Relaxed structures: Fe2Si3

One point defect at a time was put into Fe2Si3: Si vacancy (6-fold site); Si vacancy (11-fold site); Si-on-Fe antisite. The perfect cell has 30 atoms. Its lattice was held, and the atoms relaxed.

Fe2Si3 (P-3m1), relaxed in r2SCAN:
{"group": "P-3m1", "cell": {"a": 3.807, "c": 4.633}, "sites": [["Fe", "2d", "1/3", "2/3", 0.8488], ["Si", "1a", 0, 0, 0], ["Si", "2d", "1/3", "2/3", 0.3585]]}

Fe2Si3 (P-3m1), relaxed in PBEsol:
{"group": "P-3m1", "cell": {"a": 3.808, "c": 4.634}, "sites": [["Fe", "2d", "1/3", "2/3", 0.8493], ["Si", "1a", 0, 0, 0], ["Si", "2d", "1/3", "2/3", 0.3585]]}

A neutral Si vacancy (6-fold site) in Fe2Si3 (P-3m1), 30-atom cell, spin-polarized, relaxed in r2SCAN:
{"group": "P-31m", "cell": {"a": 6.594, "c": 9.267}, "sites": [["Fe", "6k", 0, 0.3202, 0.0714], ["Fe", "6k", 0, 0.3331, 0.5773], ["Si", "1b", 0, 0, 0.5], ["Si", "2c", "1/3", "2/3", 0], ["Si", "2d", "1/3", "2/3", 0.5], ["Si", "6k", 0, 0.3325, 0.3217], ["Si", "6k", 0, 0.3418, 0.8195]]}

A neutral Si vacancy (6-fold site) in Fe2Si3 (P-3m1), 30-atom cell, spin-polarized, relaxed in PBEsol:
{"group": "P-31m", "cell": {"a": 6.596, "c": 9.268}, "sites": [["Fe", "6k", 0, 0.3268, 0.0741], ["Fe", "6k", 0, 0.333, 0.5759], ["Si", "1b", 0, 0, 0.5], ["Si", "2c", "1/3", "2/3", 0], ["Si", "2d", "1/3", "2/3", 0.5], ["Si", "6k", 0, 0.3338, 0.32], ["Si", "6k", 0, 0.3363, 0.8222]]}

A neutral Si vacancy (11-fold site) in Fe2Si3 (P-3m1), 30-atom cell, relaxed in r2SCAN:
{"group": "P31m", "cell": {"a": 6.594, "c": 9.267}, "sites": [["Fe", "1a", 0, 0, 0.426], ["Fe", "1a", 0, 0, 0.9111], ["Fe", "2b", "1/3", "2/3", 0.4257], ["Fe", "2b", "1/3", "2/3", 0.9257], ["Fe", "3c", 0, 0.6694, 0.0749], ["Fe", "3c", 0, 0.6721, 0.5777], ["Si", "1a", 0, 0, 0.1767], ["Si", "2b", "1/3", "2/3", 0.1793], ["Si", "2b", "1/3", "2/3", 0.6796], ["Si", "3c", 0, 0.3322, 0.9993], ["Si", "3c", 0, 0.3367, 0.5014], ["Si", "3c", 0, 0.6605, 0.8216], ["Si", "3c", 0, 0.6651, 0.3205]]}

A neutral Si vacancy (11-fold site) in Fe2Si3 (P-3m1), 30-atom cell, relaxed in PBEsol:
{"group": "P31m", "cell": {"a": 6.596, "c": 9.268}, "sites": [["Fe", "1a", 0, 0, 0.4277], ["Fe", "1a", 0, 0, 0.9357], ["Fe", "2b", "1/3", "2/3", 0.4226], ["Fe", "2b", "1/3", "2/3", 0.9245], ["Fe", "3c", 0, 0.6565, 0.5717], ["Fe", "3c", 0, 0.6652, 0.0743], ["Si", "1a", 0, 0, 0.1825], ["Si", "2b", "1/3", "2/3", 0.1784], ["Si", "2b", "1/3", "2/3", 0.6801], ["Si", "3c", 0, 0.3263, 0.5109], ["Si", "3c", 0, 0.3352, 0.9957], ["Si", "3c", 0, 0.6641, 0.3197], ["Si", "3c", 0, 0.6835, 0.8157]]}

A neutral Si-on-Fe antisite in Fe2Si3 (P-3m1), 30-atom cell, relaxed in r2SCAN:
{"group": "P31m", "cell": {"a": 6.594, "c": 9.267}, "sites": [["Fe", "1a", 0, 0, 0.4285], ["Fe", "2b", "1/3", "2/3", 0.4166], ["Fe", "2b", "1/3", "2/3", 0.923], ["Fe", "3c", 0, 0.6664, 0.5792], ["Fe", "3c", 0, 0.692, 0.0666], ["Si", "1a", 0, 0, 0.1944], ["Si", "1a", 0, 0, 0.6757], ["Si", "1a", 0, 0, 0.9305], ["Si", "2b", "1/3", "2/3", 0.1764], ["Si", "2b", "1/3", "2/3", 0.672], ["Si", "3c", 0, 0.3347, 0.4973], ["Si", "3c", 0, 0.3571, 0.0173], ["Si", "3c", 0, 0.6269, 0.8162], ["Si", "3c", 0, 0.6677, 0.3218]]}

A neutral Si-on-Fe antisite in Fe2Si3 (P-3m1), 30-atom cell, relaxed in PBEsol:
{"group": "P31m", "cell": {"a": 6.596, "c": 9.268}, "sites": [["Fe", "1a", 0, 0, 0.4288], ["Fe", "2b", "1/3", "2/3", 0.4169], ["Fe", "2b", "1/3", "2/3", 0.9235], ["Fe", "3c", 0, 0.6664, 0.5787], ["Fe", "3c", 0, 0.692, 0.0665], ["Si", "1a", 0, 0, 0.1944], ["Si", "1a", 0, 0, 0.6756], ["Si", "1a", 0, 0, 0.93], ["Si", "2b", "1/3", "2/3", 0.1766], ["Si", "2b", "1/3", "2/3", 0.672], ["Si", "3c", 0, 0.3347, 0.4972], ["Si", "3c", 0, 0.3567, 0.0177], ["Si", "3c", 0, 0.6279, 0.8162], ["Si", "3c", 0, 0.6676, 0.3216]]}
